Relaxed structures: Ge2BiSb3Te8

One point defect at a time was put into Ge2BiSb3Te8: Te vacancy (site 4 of 8); Te vacancy (site 7 of 8); Sb interstitial. The perfect cell has 42 atoms. Its lattice was held, and the atoms relaxed.

Ge2BiSb3Te8 (Cm), relaxed in r2SCAN+rVV10:
{"group": "Cm", "cell": {"a": 7.382, "b": 4.262, "c": 28.147, "beta": 95.02}, "sites": [["Bi", "2a", 0.4991, 0.5, 0.9961], ["Ge", "2a", 0.2841, 0, 0.8538], ["Ge", "2a", 0.2852, 0.5, 0.3575], ["Sb", "2a", 0.213, 0, 0.6384], ["Sb", "2a", 0.2142, 0.5, 0.142], ["Sb", "2a", 0.499, 0, 0.4963], ["Te", "2a", 0.066, 0.5, 0.6991], ["Te", "2a", 0.067, 0, 0.2023], ["Te", "2a", 0.1444, 0.5, 0.9313], ["Te", "2a", 0.1454, 0, 0.4347], ["Te", "2a", 0.3555, 0.5, 0.5663], ["Te", "2a", 0.3565, 0, 0.0698], ["Te", "2a", 0.4348, 0.5, 0.8043], ["Te", "2a", 0.4359, 0, 0.3081]]}

Ge2BiSb3Te8 (Cm), relaxed in rVV10:
{"group": "Cm", "cell": {"a": 7.572, "b": 4.372, "c": 28.099, "beta": 95.15}, "sites": [["Bi", "2a", 0.0007, 0, 0.0033], ["Ge", "2a", 0.2162, 0, 0.6457], ["Ge", "2a", 0.217, 0.5, 0.1489], ["Sb", "2a", 0.0009, 0.5, 0.5033], ["Sb", "2a", 0.2847, 0, 0.8551], ["Sb", "2a", 0.2859, 0.5, 0.3585], ["Te", "2a", 0.0656, 0.5, 0.6963], ["Te", "2a", 0.0665, 0, 0.1994], ["Te", "2a", 0.1432, 0.5, 0.9297], ["Te", "2a", 0.1443, 0, 0.433], ["Te", "2a", 0.3546, 0.5, 0.5659], ["Te", "2a", 0.3555, 0, 0.0689], ["Te", "2a", 0.4319, 0.5, 0.7943], ["Te", "2a", 0.433, 0, 0.2975]]}

A neutral Te vacancy (site 4 of 8) in Ge2BiSb3Te8 (Cm), 42-atom cell, relaxed in r2SCAN+rVV10:
41
Lattice="-6.393 -3.691 0 6.393 -3.691 0 2.131 1.2303 28.0395" pbc="T T T"
Te 0.031 -4.904 1.967
Te -2.1 -1.212 1.967
Te 2.162 -1.213 1.964
Sb 2.159 -6.132 4
Sb 0.033 -2.441 3.998
Sb 4.293 -2.446 4
Te -2.1 -3.673 5.689
Te 2.16 -3.674 5.695
Te 0.029 0.017 5.695
Te 0.02 -4.952 8.725
Te 4.246 -4.889 8.725
Te 2.094 -1.252 8.689
Ge 2.092 -6.154 10.122
Ge 4.24 -2.493 10.122
Ge 0.028 -2.444 10.116
Te 2.083 -3.724 12.272
Te 6.341 -3.716 12.272
Sb -0.223 -4.843 13.803
Sb -2.175 -1.462 13.803
Sb 2.102 -1.247 13.972
Te 2.081 -6.14 15.837
Te 0.006 -2.457 15.775
Te 4.247 -2.509 15.837
Sb -2.247 -3.758 17.665
Sb 2.113 -3.732 17.923
Sb 6.348 -3.686 17.923
Te 2.121 -1.236 19.547
Te -0.002 -4.934 19.554
Te 4.25 -4.916 19.554
Te -4.218 -2.438 22.531
Te 0.04 -2.438 22.52
Te 4.303 -2.434 22.531
Ge -2.089 -3.667 23.925
Ge 2.172 -3.667 23.919
Ge 0.042 0.024 23.919
Te 0.032 -4.902 26.119
Te -2.098 -1.213 26.119
Te 2.164 -1.211 26.117
Bi -4.228 -2.442 27.936
Bi 0.033 -2.441 27.939
Bi 4.295 -2.44 27.936

A neutral Te vacancy (site 4 of 8) in Ge2BiSb3Te8 (Cm), 42-atom cell, relaxed in rVV10:
41
Lattice="-6.5578 -3.7861 0 6.5578 -3.7861 0 2.1859 1.262 27.9854" pbc="T T T"
Te 0.021 -5.036 1.985
Te -2.165 -1.25 1.985
Te 2.207 -1.25 1.984
Sb 2.201 -6.299 4.082
Sb 0.022 -2.512 4.079
Sb 4.389 -2.517 4.082
Te -2.167 -3.775 5.777
Te 2.205 -3.774 5.789
Te 0.02 0.011 5.789
Te 0.013 -5.065 8.586
Te 4.364 -5.028 8.586
Te 2.165 -1.274 8.555
Ge 2.144 -6.3 10.006
Ge 4.36 -2.566 10.006
Ge 0.042 -2.5 10.006
Te 2.154 -3.811 12.211
Te 6.52 -3.801 12.211
Sb -0.22 -4.956 13.766
Sb -2.216 -1.499 13.766
Sb 2.183 -1.264 13.952
Te 2.152 -6.293 15.816
Te 4.37 -2.562 15.816
Te 0.021 -2.512 15.753
Sb -2.295 -3.849 17.72
Sb 2.171 -3.823 17.972
Sb 6.519 -3.78 17.972
Te -0.013 -5.049 19.607
Te -2.193 -1.273 19.607
Te 2.19 -1.26 19.608
Te -4.332 -2.503 22.385
Te 0.038 -2.502 22.373
Te 4.41 -2.5 22.385
Ge -2.148 -3.764 23.807
Ge 2.225 -3.764 23.8
Ge 0.039 0.023 23.8
Te 0.022 -5.036 26.065
Te -2.164 -1.249 26.065
Te 2.209 -1.249 26.062
Bi -4.348 -2.512 27.903
Bi 0.023 -2.511 27.908
Bi 4.394 -2.51 27.903

A neutral Te vacancy (site 7 of 8) in Ge2BiSb3Te8 (Cm), 42-atom cell, relaxed in r2SCAN+rVV10:
41
Lattice="-6.393 -3.691 0 6.393 -3.691 0 2.131 1.2303 28.0395" pbc="T T T"
Te 0.029 -4.905 1.968
Te -2.103 -1.214 1.967
Te 2.16 -1.213 1.968
Sb -4.237 -2.446 3.989
Sb 0.027 -2.446 3.992
Sb 4.288 -2.445 3.992
Te -2.1 -3.671 5.686
Te 2.164 -3.674 5.686
Te 0.029 0.017 5.686
Te 0.038 -4.882 8.695
Te -2.071 -1.196 8.721
Te 2.184 -1.217 8.695
Ge 0.059 -2.414 10.052
Ge 4.332 -2.433 10.052
Ge -4.268 -2.464 10.18
Te -2.112 -3.703 12.216
Te 2.131 -3.669 12.216
Te -0.022 -0.013 12.178
Sb 0.214 -5.07 13.878
Sb 2.109 -0.971 13.878
Sb -2.727 -1.575 14.1
Te -0.049 -2.464 15.878
Te 4.234 -2.502 15.878
Sb -2.136 -3.773 17.797
Sb 2.057 -3.654 17.797
Sb -0.106 -0.061 17.777
Te -0.138 -4.876 19.515
Te 2.101 -1.372 19.515
Te -2.078 -1.2 19.506
Te -4.245 -2.451 22.476
Te 4.281 -2.451 22.567
Te 0.018 -2.449 22.567
Ge -2.124 -3.673 23.921
Ge 2.15 -3.694 23.921
Ge 0.031 0.018 23.926
Te 0.023 -4.908 26.117
Te -2.105 -1.215 26.119
Te 2.154 -1.217 26.117
Bi -4.239 -2.447 27.932
Bi 0.023 -2.448 27.932
Bi 4.285 -2.447 27.932

A neutral Te vacancy (site 7 of 8) in Ge2BiSb3Te8 (Cm), 42-atom cell, relaxed in rVV10:
41
Lattice="-6.5578 -3.7861 0 6.5578 -3.7861 0 2.1859 1.262 27.9854" pbc="T T T"
Te 0.028 -5.033 1.977
Te -2.161 -1.247 1.974
Te 2.213 -1.246 1.977
Sb -4.35 -2.512 4.065
Sb 0.026 -2.51 4.067
Sb 4.397 -2.509 4.067
Te -2.156 -3.767 5.771
Te 2.217 -3.77 5.771
Te 0.026 0.015 5.775
Te 0.027 -5.022 8.547
Te 2.222 -1.251 8.547
Te -2.148 -1.24 8.564
Ge 0.035 -2.488 9.936
Ge 4.42 -2.512 9.936
Ge -4.393 -2.536 10.058
Te -0.009 -0.005 12.146
Te -2.148 -3.794 12.201
Te 2.198 -3.749 12.201
Sb 0.217 -5.193 13.881
Sb 2.169 -1.001 13.881
Sb -2.718 -1.569 14.113
Te 4.351 -2.563 15.864
Te -0.044 -2.522 15.864
Sb -0.1 -0.058 17.839
Sb -2.164 -3.867 17.865
Sb 2.127 -3.726 17.865
Te -0.081 -5.034 19.585
Te -2.167 -1.251 19.567
Te 2.158 -1.339 19.585
Te -4.363 -2.519 22.322
Te 0.007 -2.518 22.397
Te 4.381 -2.521 22.397
Ge -2.183 -3.775 23.787
Ge 2.197 -3.789 23.787
Ge 0.017 0.01 23.793
Te 0.02 -5.038 26.053
Te -2.163 -1.249 26.055
Te 2.205 -1.25 26.053
Bi -4.352 -2.513 27.892
Bi 0.021 -2.512 27.89
Bi 4.393 -2.512 27.89

A neutral Sb interstitial in Ge2BiSb3Te8 (Cm), 42-atom cell, relaxed in r2SCAN+rVV10:
43
Lattice="-6.393 -3.691 0 6.393 -3.691 0 2.131 1.2303 28.0395" pbc="T T T"
Bi -2.24 -3.754 0.167
Bi 2.033 -3.739 0.155
Bi -0.091 -0.061 0.155
Te -0.075 -4.971 2.162
Te 4.181 -4.961 2.162
Te 2.059 -1.272 2.153
Sb 2.066 -6.183 4.183
Sb -0.069 -2.501 4.19
Sb 4.203 -2.501 4.183
Te -2.188 -3.724 5.855
Te 2.067 -3.731 5.86
Te 6.326 -3.726 5.86
Te 0.075 -4.879 8.517
Te 4.336 -4.877 8.517
Te 2.191 -1.196 8.514
Ge 2.171 -6.124 9.903
Ge 0.059 -2.426 9.899
Ge 4.306 -2.44 9.903
Te -2.019 -3.626 11.899
Te 2.271 -3.61 11.881
Te 0.14 0.081 11.881
Sb 0.069 -4.876 13.608
Sb -2.057 -1.193 13.608
Sb 2.227 -1.175 13.604
Te -4.143 -2.395 15.534
Te 4.378 -2.391 15.534
Te 0.11 -2.397 15.594
Sb -1.989 -3.609 17.449
Sb 2.293 -3.635 17.49
Sb 6.522 -3.579 17.49
Te 2.157 -1.216 19.229
Te 0.09 -4.846 19.277
Te -2.02 -1.19 19.277
Sb -2.082 -3.663 21.046
Te 1.977 -6.228 22.93
Te 4.119 -2.556 22.93
Te -0.096 -2.516 22.966
Ge -2.301 -3.789 24.433
Ge 2.023 -3.833 24.363
Ge 6.215 -3.714 24.363
Te -0.084 -4.982 26.353
Te 4.168 -4.964 26.353
Te 2.027 -1.291 26.357

A neutral Sb interstitial in Ge2BiSb3Te8 (Cm), 42-atom cell, relaxed in rVV10:
43
Lattice="-6.5578 -3.7861 0 6.5578 -3.7861 0 2.1859 1.262 27.9854" pbc="T T T"
Bi -2.258 -3.828 0.188
Bi 2.118 -3.818 0.157
Bi -0.062 -0.042 0.157
Te -0.045 -5.085 2.15
Te 4.317 -5.069 2.15
Te 2.142 -1.288 2.139
Sb 2.15 -6.325 4.228
Sb -0.042 -2.549 4.236
Sb 4.341 -2.548 4.228
Te -2.214 -3.802 5.898
Te 2.149 -3.81 5.901
Te 6.519 -3.806 5.901
Te 0.022 -5.044 8.431
Te 4.386 -5.032 8.431
Te 2.206 -1.25 8.43
Ge -4.362 -2.518 9.829
Ge 0.021 -2.512 9.832
Ge 4.382 -2.519 9.829
Te -2.128 -3.753 11.893
Te 2.239 -3.723 11.881
Te 0.081 0.014 11.881
Sb 0.043 -5.022 13.592
Sb -2.142 -1.238 13.592
Sb 2.239 -1.232 13.614
Te -4.286 -2.479 15.556
Te 0.042 -2.5 15.571
Te 4.454 -2.472 15.556
Sb -2.115 -3.745 17.447
Sb 2.265 -3.705 17.517
Sb 0.11 0.028 17.517
Te 0.134 -5.036 19.267
Te 4.449 -4.938 19.267
Te 2.167 -1.273 19.264
Sb -1.956 -3.653 21.047
Te 2.065 -6.369 22.758
Te 4.26 -2.6 22.758
Te 0.002 -2.523 22.893
Ge 2.168 -3.96 24.244
Ge 6.398 -3.715 24.244
Ge -2.36 -3.886 24.362
Te -0.054 -5.081 26.287
Te 4.316 -5.078 26.287
Te 2.116 -1.302 26.284
